Relaxed structures: La2Ni3RhGe4

In La2Ni3RhGe4, one Ge atom in 12 (site 1 of 3) was replaced by Al, As or Bi. All runs used one cell of 30 atoms, in which the atoms and the lattice relaxed.

La2Ni3RhGe4 (C222), relaxed in r2SCAN (our DFT code):
{"group": "C222", "cell": {"a": 5.911, "b": 5.958, "c": 9.882}, "sites": [["Ge", "2c", 0, 0.5, 0.5], ["Ge", "2d", 0, 0, 0.5], ["Ge", "4k", 0.25, 0.25, 0.1316], ["La", "4k", 0.25, 0.25, 0.7434], ["Ni", "2a", 0, 0, 0], ["Ni", "4k", 0.25, 0.25, 0.3787], ["Rh", "2b", 0, 0.5, 0]]}

La2Ni3RhGe4 (C222), relaxed in PBEsol (our DFT code):
{"group": "C222", "cell": {"a": 5.863, "b": 5.904, "c": 9.808}, "sites": [["Ge", "2c", 0, 0.5, 0.5], ["Ge", "2d", 0, 0, 0.5], ["Ge", "4k", 0.25, 0.25, 0.1329], ["La", "4k", 0.25, 0.25, 0.7438], ["Ni", "2a", 0, 0, 0], ["Ni", "4k", 0.25, 0.25, 0.3777], ["Rh", "2b", 0, 0.5, 0]]}

La2Ni3RhGe4 (C222), relaxed in r2SCAN+SOC (our DFT code):
{"group": "C222", "cell": {"a": 5.913, "b": 5.941, "c": 9.903}, "sites": [["Ge", "2c", 0, 0.5, 0.5], ["Ge", "2d", 0, 0, 0.5], ["Ge", "4k", 0.25, 0.25, 0.132], ["La", "4k", 0.25, 0.25, 0.7434], ["Ni", "2a", 0, 0, 0], ["Ni", "4k", 0.25, 0.25, 0.3788], ["Rh", "2b", 0, 0.5, 0]]}

La2Ni3RhGe4 (C222), relaxed in HSE06 (our DFT code):
{"group": "C222", "cell": {"a": 5.864, "b": 5.955, "c": 9.884}, "sites": [["Ge", "2c", 0, 0.5, 0.5], ["Ge", "2d", 0, 0, 0.5], ["Ge", "4k", 0.25, 0.25, 0.1314], ["La", "4k", 0.25, 0.25, 0.7435], ["Ni", "2a", 0, 0, 0], ["Ni", "4k", 0.25, 0.25, 0.3806], ["Rh", "2b", 0, 0.5, 0]]}

La2Ni3RhGe4 (C222), relaxed in HSEsol (our DFT code):
{"group": "C222", "cell": {"a": 5.817, "b": 5.895, "c": 9.791}, "sites": [["Ge", "2c", 0, 0.5, 0.5], ["Ge", "2d", 0, 0, 0.5], ["Ge", "4k", 0.25, 0.25, 0.1318], ["La", "4k", 0.25, 0.25, 0.7434], ["Ni", "2a", 0, 0, 0], ["Ni", "4k", 0.25, 0.25, 0.3804], ["Rh", "2b", 0, 0.5, 0]]}

La2Ni3RhGe4 (C222), relaxed in optB88-vdW (CP2K):
{"group": "C222", "cell": {"a": 6.024, "b": 6.058, "c": 9.928}, "sites": [["Ge", "2c", 0, 0.5, 0.5], ["Ge", "2d", 0, 0, 0.5], ["Ge", "4k", 0.25, 0.25, 0.132], ["La", "4k", 0.25, 0.25, 0.7455], ["Ni", "2a", 0, 0, 0], ["Ni", "4k", 0.25, 0.25, 0.3783], ["Rh", "2b", 0, 0.5, 0]]}

Al substituting for Ge (site 1 of 3) in La2Ni3RhGe4 (C222), 1 in 12, relaxed in r2SCAN (our DFT code):
{"group": "C222", "cell": {"a": 5.932, "b": 17.661, "c": 9.966}, "sites": [["Al", "2c", 0, 0.5, 0.5], ["Ge", "2d", 0, 0, 0.5], ["Ge", "4h", 0, 0.1656, 0.5], ["Ge", "4h", 0, 0.3379, 0.5], ["Ge", "4k", 0.25, 0.25, 0.134], ["Ge", "8l", 0.2494, 0.4161, 0.8697], ["La", "4k", 0.25, 0.25, 0.7403], ["La", "8l", 0.2482, 0.0835, 0.2535], ["Ni", "2a", 0, 0, 0], ["Ni", "4g", 0, 0.3323, 0], ["Ni", "4k", 0.25, 0.25, 0.3822], ["Ni", "8l", 0.2461, 0.0831, 0.6263], ["Rh", "2b", 0, 0.5, 0], ["Rh", "4g", 0, 0.1677, 0]]}

Al substituting for Ge (site 1 of 3) in La2Ni3RhGe4 (C222), 1 in 12, relaxed in PBEsol (our DFT code):
{"group": "C222", "cell": {"a": 5.872, "b": 17.54, "c": 9.891}, "sites": [["Al", "2c", 0, 0.5, 0.5], ["Ge", "2d", 0, 0, 0.5], ["Ge", "4h", 0, 0.166, 0.5], ["Ge", "4h", 0, 0.3372, 0.5], ["Ge", "4k", 0.25, 0.25, 0.1353], ["Ge", "8l", 0.249, 0.4162, 0.8682], ["La", "4k", 0.25, 0.25, 0.7414], ["La", "8l", 0.2479, 0.0836, 0.2532], ["Ni", "2a", 0, 0, 0], ["Ni", "4g", 0, 0.3323, 0], ["Ni", "4k", 0.25, 0.25, 0.3804], ["Ni", "8l", 0.246, 0.0833, 0.6267], ["Rh", "2b", 0, 0.5, 0], ["Rh", "4g", 0, 0.1676, 0]]}

Al substituting for Ge (site 1 of 3) in La2Ni3RhGe4 (C222), 1 in 12, relaxed in r2SCAN+SOC (our DFT code):
{"group": "C222", "cell": {"a": 5.909, "b": 17.68, "c": 9.987}, "sites": [["Al", "2c", 0, 0.5, 0.5], ["Ge", "2d", 0, 0, 0.5], ["Ge", "4h", 0, 0.1656, 0.5], ["Ge", "4h", 0, 0.3378, 0.5], ["Ge", "4k", 0.25, 0.25, 0.1344], ["Ge", "8l", 0.2493, 0.4161, 0.8692], ["La", "4k", 0.25, 0.25, 0.7402], ["La", "8l", 0.2482, 0.0835, 0.2538], ["Ni", "2a", 0, 0, 0], ["Ni", "4g", 0, 0.3323, 0], ["Ni", "4k", 0.25, 0.25, 0.382], ["Ni", "8l", 0.2462, 0.0831, 0.6263], ["Rh", "2b", 0, 0.5, 0], ["Rh", "4g", 0, 0.1677, 0]]}

Al substituting for Ge (site 1 of 3) in La2Ni3RhGe4 (C222), 1 in 12, relaxed in HSE06 (our DFT code):
{"group": "C222", "cell": {"a": 5.922, "b": 17.529, "c": 9.987}, "sites": [["Al", "2c", 0, 0.5, 0.5], ["Ge", "2d", 0, 0, 0.5], ["Ge", "4h", 0, 0.1656, 0.5], ["Ge", "4h", 0, 0.3374, 0.5], ["Ge", "4k", 0.25, 0.25, 0.1336], ["Ge", "8l", 0.2492, 0.4162, 0.8693], ["La", "4k", 0.25, 0.25, 0.7405], ["La", "8l", 0.2477, 0.0836, 0.2536], ["Ni", "2a", 0, 0, 0], ["Ni", "4g", 0, 0.3325, 0], ["Ni", "4k", 0.25, 0.25, 0.3835], ["Ni", "8l", 0.2467, 0.0832, 0.6252], ["Rh", "2b", 0, 0.5, 0], ["Rh", "4g", 0, 0.1674, 0]]}

Al substituting for Ge (site 1 of 3) in La2Ni3RhGe4 (C222), 1 in 12, relaxed in optB88-vdW (CP2K):
{"group": "C222", "cell": {"a": 6.029, "b": 17.976, "c": 10.01}, "sites": [["Al", "2c", 0, 0.5, 0.5], ["Ge", "2d", 0, 0, 0.5], ["Ge", "4h", 0, 0.1655, 0.5], ["Ge", "4h", 0, 0.3381, 0.5], ["Ge", "4k", 0.25, 0.25, 0.1355], ["Ge", "8l", 0.2491, 0.4159, 0.8692], ["La", "4k", 0.25, 0.25, 0.7421], ["La", "8l", 0.2481, 0.0834, 0.2515], ["Ni", "2a", 0, 0, 0], ["Ni", "4g", 0, 0.3318, 0], ["Ni", "4k", 0.25, 0.25, 0.3826], ["Ni", "8l", 0.2484, 0.0821, 0.6257], ["Rh", "2b", 0, 0.5, 0], ["Rh", "4g", 0, 0.168, 0]]}

As substituting for Ge (site 1 of 3) in La2Ni3RhGe4 (C222), 1 in 12, relaxed in r2SCAN (our DFT code):
{"group": "C222", "cell": {"a": 5.971, "b": 17.839, "c": 9.811}, "sites": [["As", "2c", 0, 0.5, 0.5], ["Ge", "2d", 0, 0, 0.5], ["Ge", "4h", 0, 0.1676, 0.5], ["Ge", "4h", 0, 0.3302, 0.5], ["Ge", "4k", 0.25, 0.25, 0.1297], ["Ge", "8l", 0.25, 0.0828, 0.8676], ["La", "4k", 0.25, 0.25, 0.7459], ["La", "8l", 0.25, 0.0833, 0.258], ["Ni", "2a", 0, 0, 0], ["Ni", "4g", 0, 0.3341, 0], ["Ni", "4k", 0.25, 0.25, 0.3764], ["Ni", "8l", 0.2473, 0.4162, 0.6174], ["Rh", "2b", 0, 0.5, 0], ["Rh", "4g", 0, 0.1659, 0]]}

As substituting for Ge (site 1 of 3) in La2Ni3RhGe4 (C222), 1 in 12, relaxed in PBEsol (our DFT code):
{"group": "C222", "cell": {"a": 5.917, "b": 17.677, "c": 9.743}, "sites": [["As", "2c", 0, 0.5, 0.5], ["Ge", "2d", 0, 0, 0.5], ["Ge", "4h", 0, 0.1673, 0.5], ["Ge", "4h", 0, 0.3307, 0.5], ["Ge", "4k", 0.25, 0.25, 0.1312], ["Ge", "8l", 0.2497, 0.0829, 0.8662], ["La", "4k", 0.25, 0.25, 0.7458], ["La", "8l", 0.2497, 0.4167, 0.2574], ["Ni", "2a", 0, 0, 0], ["Ni", "4g", 0, 0.334, 0], ["Ni", "4k", 0.25, 0.25, 0.376], ["Ni", "8l", 0.2472, 0.4164, 0.6188], ["Rh", "2b", 0, 0.5, 0], ["Rh", "4g", 0, 0.166, 0]]}

As substituting for Ge (site 1 of 3) in La2Ni3RhGe4 (C222), 1 in 12, relaxed in r2SCAN+SOC (our DFT code):
{"group": "C222", "cell": {"a": 5.962, "b": 17.82, "c": 9.833}, "sites": [["As", "2c", 0, 0.5, 0.5], ["Ge", "2d", 0, 0, 0.5], ["Ge", "4h", 0, 0.1676, 0.5], ["Ge", "4h", 0, 0.3302, 0.5], ["Ge", "4k", 0.25, 0.25, 0.1302], ["Ge", "8l", 0.25, 0.4172, 0.8671], ["La", "4k", 0.25, 0.25, 0.7458], ["La", "8l", 0.25, 0.4167, 0.258], ["Ni", "2a", 0, 0, 0], ["Ni", "4g", 0, 0.3341, 0], ["Ni", "4k", 0.25, 0.25, 0.3764], ["Ni", "8l", 0.2472, 0.4162, 0.6174], ["Rh", "2b", 0, 0.5, 0], ["Rh", "4g", 0, 0.1658, 0]]}

As substituting for Ge (site 1 of 3) in La2Ni3RhGe4 (C222), 1 in 12, relaxed in HSE06 (our DFT code):
{"group": "C222", "cell": {"a": 5.978, "b": 17.631, "c": 9.83}, "sites": [["As", "2c", 0, 0.5, 0.5], ["Ge", "2d", 0, 0, 0.5], ["Ge", "4h", 0, 0.1676, 0.5], ["Ge", "4h", 0, 0.3302, 0.5], ["Ge", "4k", 0.25, 0.25, 0.1304], ["Ge", "8l", 0.2496, 0.0829, 0.8676], ["La", "4k", 0.25, 0.25, 0.7455], ["La", "8l", 0.2499, 0.4169, 0.2582], ["Ni", "2a", 0, 0, 0], ["Ni", "4g", 0, 0.334, 0], ["Ni", "4k", 0.25, 0.25, 0.3782], ["Ni", "8l", 0.2467, 0.4163, 0.6149], ["Rh", "2b", 0, 0.5, 0], ["Rh", "4g", 0, 0.1662, 0]]}

As substituting for Ge (site 1 of 3) in La2Ni3RhGe4 (C222), 1 in 12, relaxed in optB88-vdW (CP2K):
{"group": "C222", "cell": {"a": 6.07, "b": 18.16, "c": 9.868}, "sites": [["As", "2c", 0, 0.5, 0.5], ["Ge", "2d", 0, 0, 0.5], ["Ge", "4h", 0, 0.1674, 0.5], ["Ge", "4h", 0, 0.3309, 0.5], ["Ge", "4k", 0.25, 0.25, 0.13], ["Ge", "8l", 0.2495, 0.0828, 0.8669], ["La", "4k", 0.25, 0.25, 0.7475], ["La", "8l", 0.2494, 0.4168, 0.2562], ["Ni", "2a", 0, 0, 0], ["Ni", "4g", 0, 0.3345, 0], ["Ni", "4k", 0.25, 0.25, 0.3756], ["Ni", "8l", 0.2479, 0.4165, 0.6183], ["Rh", "2b", 0, 0.5, 0], ["Rh", "4g", 0, 0.1658, 0]]}

Bi substituting for Ge (site 1 of 3) in La2Ni3RhGe4 (C222), 1 in 12, relaxed in r2SCAN (our DFT code):
{"group": "C222", "cell": {"a": 6.015, "b": 17.998, "c": 9.876}, "sites": [["Bi", "2c", 0, 0.5, 0.5], ["Ge", "2d", 0, 0, 0.5], ["Ge", "4h", 0, 0.1704, 0.5], ["Ge", "4h", 0, 0.3293, 0.5], ["Ge", "4k", 0.25, 0.25, 0.1291], ["Ge", "8l", 0.248, 0.4169, 0.8707], ["La", "4k", 0.25, 0.25, 0.7482], ["La", "8l", 0.2436, 0.0855, 0.25], ["Ni", "2a", 0, 0, 0], ["Ni", "4g", 0, 0.3328, 0], ["Ni", "4k", 0.25, 0.25, 0.3751], ["Ni", "8l", 0.2356, 0.0897, 0.6261], ["Rh", "2b", 0, 0.5, 0], ["Rh", "4g", 0, 0.1664, 0]]}

Bi substituting for Ge (site 1 of 3) in La2Ni3RhGe4 (C222), 1 in 12, relaxed in PBEsol (our DFT code):
{"group": "C222", "cell": {"a": 5.963, "b": 17.829, "c": 9.808}, "sites": [["Bi", "2c", 0, 0.5, 0.5], ["Ge", "2d", 0, 0, 0.5], ["Ge", "4h", 0, 0.1701, 0.5], ["Ge", "4h", 0, 0.3296, 0.5], ["Ge", "4k", 0.25, 0.25, 0.1304], ["Ge", "8l", 0.2481, 0.4169, 0.8697], ["La", "4k", 0.25, 0.25, 0.7482], ["La", "8l", 0.244, 0.0854, 0.2496], ["Ni", "2a", 0, 0, 0], ["Ni", "4g", 0, 0.3328, 0], ["Ni", "4k", 0.25, 0.25, 0.3743], ["Ni", "8l", 0.2357, 0.0896, 0.6271], ["Rh", "2b", 0, 0.5, 0], ["Rh", "4g", 0, 0.1666, 0]]}

Bi substituting for Ge (site 1 of 3) in La2Ni3RhGe4 (C222), 1 in 12, relaxed in r2SCAN+SOC (our DFT code):
{"group": "C222", "cell": {"a": 6.015, "b": 17.968, "c": 9.888}, "sites": [["Bi", "2c", 0, 0.5, 0.5], ["Ge", "2d", 0, 0, 0.5], ["Ge", "4h", 0, 0.1704, 0.5], ["Ge", "4h", 0, 0.329, 0.5], ["Ge", "4k", 0.25, 0.25, 0.1291], ["Ge", "8l", 0.2482, 0.4169, 0.8703], ["La", "4k", 0.25, 0.25, 0.7484], ["La", "8l", 0.2437, 0.0855, 0.2504], ["Ni", "2a", 0, 0, 0], ["Ni", "4g", 0, 0.333, 0], ["Ni", "4k", 0.25, 0.25, 0.3748], ["Ni", "8l", 0.2359, 0.0898, 0.6258], ["Rh", "2b", 0, 0.5, 0], ["Rh", "4g", 0, 0.1663, 0]]}

Bi substituting for Ge (site 1 of 3) in La2Ni3RhGe4 (C222), 1 in 12, relaxed in HSE06 (our DFT code):
{"group": "C222", "cell": {"a": 6.008, "b": 17.841, "c": 9.891}, "sites": [["Bi", "2c", 0, 0.5, 0.5], ["Ge", "2d", 0, 0, 0.5], ["Ge", "4h", 0, 0.1702, 0.5], ["Ge", "4h", 0, 0.3291, 0.5], ["Ge", "4k", 0.25, 0.25, 0.1288], ["Ge", "8l", 0.2479, 0.4169, 0.8709], ["La", "4k", 0.25, 0.25, 0.748], ["La", "8l", 0.2438, 0.0852, 0.2502], ["Ni", "2a", 0, 0, 0], ["Ni", "4g", 0, 0.3326, 0], ["Ni", "4k", 0.25, 0.25, 0.3759], ["Ni", "8l", 0.2367, 0.0894, 0.6244], ["Rh", "2b", 0, 0.5, 0], ["Rh", "4g", 0, 0.1664, 0]]}

Bi substituting for Ge (site 1 of 3) in La2Ni3RhGe4 (C222), 1 in 12, relaxed in HSEsol (our DFT code):
{"group": "C222", "cell": {"a": 5.953, "b": 17.663, "c": 9.802}, "sites": [["Bi", "2c", 0, 0.5, 0.5], ["Ge", "2d", 0, 0, 0.5], ["Ge", "4h", 0, 0.1701, 0.5], ["Ge", "4h", 0, 0.3292, 0.5], ["Ge", "4k", 0.25, 0.25, 0.1297], ["Ge", "8l", 0.2481, 0.4168, 0.8705], ["La", "4k", 0.25, 0.25, 0.7477], ["La", "8l", 0.244, 0.0852, 0.2503], ["Ni", "2a", 0, 0, 0], ["Ni", "4g", 0, 0.3326, 0], ["Ni", "4k", 0.25, 0.25, 0.3761], ["Ni", "8l", 0.237, 0.0893, 0.6244], ["Rh", "2b", 0, 0.5, 0], ["Rh", "4g", 0, 0.1667, 0]]}

Bi substituting for Ge (site 1 of 3) in La2Ni3RhGe4 (C222), 1 in 12, relaxed in optB88-vdW (CP2K):
{"group": "C222", "cell": {"a": 6.11, "b": 18.368, "c": 9.942}, "sites": [["Bi", "2c", 0, 0.5, 0.5], ["Ge", "2d", 0, 0, 0.5], ["Ge", "4h", 0, 0.1706, 0.5], ["Ge", "4h", 0, 0.3297, 0.5], ["Ge", "4k", 0.25, 0.25, 0.1294], ["Ge", "8l", 0.2477, 0.417, 0.8703], ["La", "4k", 0.25, 0.25, 0.7506], ["La", "8l", 0.2434, 0.0858, 0.2475], ["Ni", "2a", 0, 0, 0], ["Ni", "4g", 0, 0.3329, 0], ["Ni", "4k", 0.25, 0.25, 0.3746], ["Ni", "8l", 0.2327, 0.0907, 0.627], ["Rh", "2b", 0, 0.5, 0], ["Rh", "4g", 0, 0.1663, 0]]}
